Relaxed structures: La2Ti2O7

One point defect at a time was put into La2Ti2O7: O vacancy (site 1 of 3); Ti vacancy. The perfect cell has 33 atoms. Its lattice was held, and the atoms relaxed.

La2Ti2O7 (C2/m), relaxed in HSE06:
{"group": "C2/m", "cell": {"a": 7.42, "b": 9.664, "c": 5.165, "beta": 101.7}, "sites": [["La", "4g", 0, 0.3034, 0], ["O", "2c", 0, 0, 0.5], ["O", "4i", 0.1047, 0.5, 0.2789], ["O", "8j", 0.2407, 0.1537, 0.2185], ["Ti", "4i", 0.2277, 0, 0.4134]]}

La2Ti2O7 (C2/m), relaxed in r2SCAN+rVV10:
{"group": "C2/m", "cell": {"a": 7.507, "b": 9.446, "c": 5.133, "beta": 100.55}, "sites": [["La", "4g", 0, 0.2973, 0], ["O", "2c", 0, 0, 0.5], ["O", "4i", 0.1045, 0.5, 0.2713], ["O", "8j", 0.2465, 0.157, 0.2263], ["Ti", "4i", 0.231, 0, 0.4231]]}

A neutral O vacancy (site 1 of 3) in La2Ti2O7 (C2/m), 33-atom cell, relaxed in HSE06:
{"group": "C2/m", "cell": {"a": 13.888, "b": 9.664, "c": 8.135, "beta": 94.8}, "sites": [["La", "4g", 0, 0.3038, 0], ["La", "8j", 0.169, 0.1955, 0.6703], ["O", "4i", 0.0489, 0.5, 0.1745], ["O", "4i", 0.1071, 0, 0.5085], ["O", "4i", 0.1659, 0, 0.1746], ["O", "4i", 0.2232, 0, 0.8349], ["O", "8j", 0.0093, 0.1531, 0.7679], ["O", "8j", 0.1603, 0.3461, 0.9034], ["O", "8j", 0.1685, 0.3476, 0.4398], ["Ti", "4i", 0.0591, 0, 0.2937], ["Ti", "4i", 0.0987, 0.5, 0.3854], ["Ti", "4i", 0.2309, 0.5, 0.9515]]}

A neutral O vacancy (site 1 of 3) in La2Ti2O7 (C2/m), 33-atom cell, relaxed in PBEsol:
{"group": "C2/m", "cell": {"a": 13.79, "b": 9.569, "c": 8.145, "beta": 94.72}, "sites": [["La", "4g", 0, 0.3022, 0], ["La", "8j", 0.1695, 0.1973, 0.671], ["O", "4i", 0.0488, 0.5, 0.1712], ["O", "4i", 0.1062, 0, 0.514], ["O", "4i", 0.1658, 0, 0.1784], ["O", "4i", 0.2217, 0, 0.8338], ["O", "8j", 0.0098, 0.1555, 0.7663], ["O", "8j", 0.1603, 0.3442, 0.9053], ["O", "8j", 0.169, 0.3457, 0.4374], ["Ti", "4i", 0.058, 0, 0.2982], ["Ti", "4i", 0.0991, 0.5, 0.3821], ["Ti", "4i", 0.2318, 0.5, 0.9523]]}

A neutral O vacancy (site 1 of 3) in La2Ti2O7 (C2/m), 33-atom cell, relaxed in r2SCAN:
{"group": "C2/m", "cell": {"a": 13.868, "b": 9.593, "c": 8.224, "beta": 95.19}, "sites": [["La", "4g", 0, 0.3009, 0], ["La", "8j", 0.1694, 0.1982, 0.6705], ["O", "4i", 0.048, 0.5, 0.172], ["O", "4i", 0.1083, 0, 0.51], ["O", "4i", 0.1661, 0, 0.175], ["O", "4i", 0.2221, 0, 0.8335], ["O", "8j", 0.0092, 0.1546, 0.7649], ["O", "8j", 0.1605, 0.3446, 0.9065], ["O", "8j", 0.1684, 0.346, 0.4364], ["Ti", "4i", 0.0601, 0, 0.2963], ["Ti", "4i", 0.0981, 0.5, 0.382], ["Ti", "4i", 0.2318, 0.5, 0.9539]]}

A neutral O vacancy (site 1 of 3) in La2Ti2O7 (C2/m), 33-atom cell, relaxed in r2SCAN+rVV10:
{"group": "C2/m", "cell": {"a": 13.784, "b": 9.446, "c": 8.282, "beta": 95.39}, "sites": [["La", "4g", 0, 0.2977, 0], ["La", "8j", 0.1698, 0.2013, 0.6709], ["O", "4i", 0.0469, 0.5, 0.1703], ["O", "4i", 0.1095, 0, 0.5114], ["O", "4i", 0.1666, 0, 0.176], ["O", "4i", 0.2205, 0, 0.8326], ["O", "8j", 0.0089, 0.1563, 0.7618], ["O", "8j", 0.1609, 0.3427, 0.91], ["O", "8j", 0.1679, 0.3444, 0.4329], ["Ti", "4i", 0.0611, 0, 0.2993], ["Ti", "4i", 0.0967, 0.5, 0.379], ["Ti", "4i", 0.2329, 0.5, 0.9566]]}

A neutral Ti vacancy in La2Ti2O7 (C2/m), 33-atom cell, relaxed in HSE06:
32
Lattice="-6.3719 0 -5.0578 -4.7574 -4.832 5.0581 -4.7574 4.832 5.0581" pbc="T T T"
O -5.039 0.099 -3.515
Ti -8.656 -0.117 -1.849
O -7.038 -0.635 -1.589
O -9.33 -1.622 -1.07
O -8.956 1.48 -0.915
La -7.348 -2.707 -0.164
La -11.09 1.951 0.039
La -11.211 -1.96 0.111
La -7.371 3.023 0.081
O -9.534 -3.589 0.755
O -9.607 3.753 0.764
O -5.738 -1.472 1.215
O -5.811 1.505 1.211
O -10.634 0.018 1.446
O -2.992 0.008 1.443
Ti -6.179 0.001 2.17
O -7.975 -0.072 2.467
Ti -9.724 -0.008 3.01
O -12.446 0.06 3.646
O -5.353 0.044 3.762
O -6.428 3.39 3.939
O -6.494 -3.336 4.008
O -9.968 -1.516 4.008
O -9.87 1.508 3.988
La -8.45 -2.862 5.293
La -8.384 2.875 5.28
O -6.972 -1.47 6.324
O -6.859 1.505 6.257
O -11.541 0.093 6.481
Ti -7.17 0.05 7.291
O -8.927 0.1 7.763
Ti -10.748 0.061 8.061

A neutral Ti vacancy in La2Ti2O7 (C2/m), 33-atom cell, relaxed in PBEsol:
32
Lattice="-6.3744 0 -5.0709 -4.7221 -4.7843 5.0239 -4.7221 4.7843 5.0239" pbc="T T T"
O -5.073 0.117 -3.517
Ti -8.625 -0.113 -1.901
O -6.994 -0.621 -1.59
O -9.304 -1.626 -1.145
O -8.941 1.475 -0.962
La -7.316 -2.663 -0.19
La -11.062 1.943 -0.026
La -11.179 -1.951 0.05
La -7.353 2.973 0.064
O -9.477 -3.521 0.719
O -9.578 3.699 0.726
O -5.709 -1.476 1.199
O -5.787 1.506 1.206
O -10.626 0.014 1.371
O -2.954 0.011 1.399
Ti -6.17 -0.004 2.156
O -7.975 -0.081 2.416
Ti -9.735 -0.014 2.959
O -12.335 0.056 3.596
O -5.338 0.031 3.752
O -9.83 1.512 3.941
O -6.403 3.342 3.891
O -6.471 -3.283 3.958
O -9.938 -1.533 3.96
La -8.409 -2.827 5.246
La -8.339 2.837 5.234
O -6.791 1.508 6.217
O -6.912 -1.474 6.286
O -11.48 0.1 6.389
Ti -7.084 0.05 7.255
O -8.85 0.106 7.727
Ti -10.682 0.064 7.979

A neutral Ti vacancy in La2Ti2O7 (C2/m), 33-atom cell, relaxed in r2SCAN:
32
Lattice="-6.4558 0 -5.095 -4.7701 -4.7963 5.0323 -4.7701 4.7963 5.0323" pbc="T T T"
O -5.083 0.113 -3.481
Ti -8.754 -0.111 -1.922
O -7.114 -0.597 -1.623
O -9.426 -1.631 -1.159
O -9.073 1.485 -0.988
La -7.405 -2.67 -0.2
La -11.305 -1.975 0.049
La -11.197 1.966 -0.024
La -7.44 2.965 0.044
O -9.569 -3.532 0.75
O -9.667 3.71 0.758
O -5.765 -1.477 1.194
O -5.839 1.503 1.199
O -10.72 0.016 1.366
O -2.993 0.012 1.399
Ti -6.222 -0.005 2.157
O -8.037 -0.081 2.4
Ti -9.802 -0.014 2.933
O -12.528 0.052 3.589
O -5.395 0.034 3.756
O -6.538 -3.293 3.946
O -10.049 -1.527 3.934
O -9.943 1.508 3.917
O -6.478 3.353 3.881
La -8.498 -2.823 5.233
La -8.432 2.834 5.229
O -6.872 1.505 6.235
O -6.988 -1.468 6.294
O -11.587 0.095 6.379
Ti -7.187 0.048 7.275
O -8.962 0.099 7.741
Ti -10.8 0.063 7.975

A neutral Ti vacancy in La2Ti2O7 (C2/m), 33-atom cell, relaxed in r2SCAN+rVV10:
32
Lattice="-6.5071 0 -5.1234 -4.7529 -4.723 4.9909 -4.7529 4.723 4.9909" pbc="T T T"
O -5.065 0.114 -3.427
Ti -8.816 -0.101 -1.997
O -7.165 -0.531 -1.66
O -9.466 -1.634 -1.245
O -9.151 1.491 -1.074
La -7.429 -2.609 -0.238
La -11.245 1.974 -0.089
La -11.334 -1.981 -0.016
La -7.464 2.873 -0.009
O -9.559 -3.459 0.751
O -9.664 3.644 0.758
O -5.767 -1.468 1.165
O -5.831 1.493 1.178
O -10.739 0.014 1.271
O -2.984 0.014 1.348
Ti -6.224 -0.007 2.138
O -8.049 -0.075 2.327
Ti -9.825 -0.017 2.837
O -12.536 0.043 3.511
O -5.399 0.027 3.735
O -10.068 -1.528 3.834
O -9.966 1.502 3.821
O -6.495 3.285 3.81
O -6.541 -3.222 3.863
La -8.492 -2.756 5.151
La -8.434 2.766 5.153
O -6.957 -1.456 6.245
O -6.852 1.492 6.195
O -11.554 0.087 6.253
Ti -7.161 0.043 7.242
O -8.943 0.081 7.703
Ti -10.79 0.059 7.859
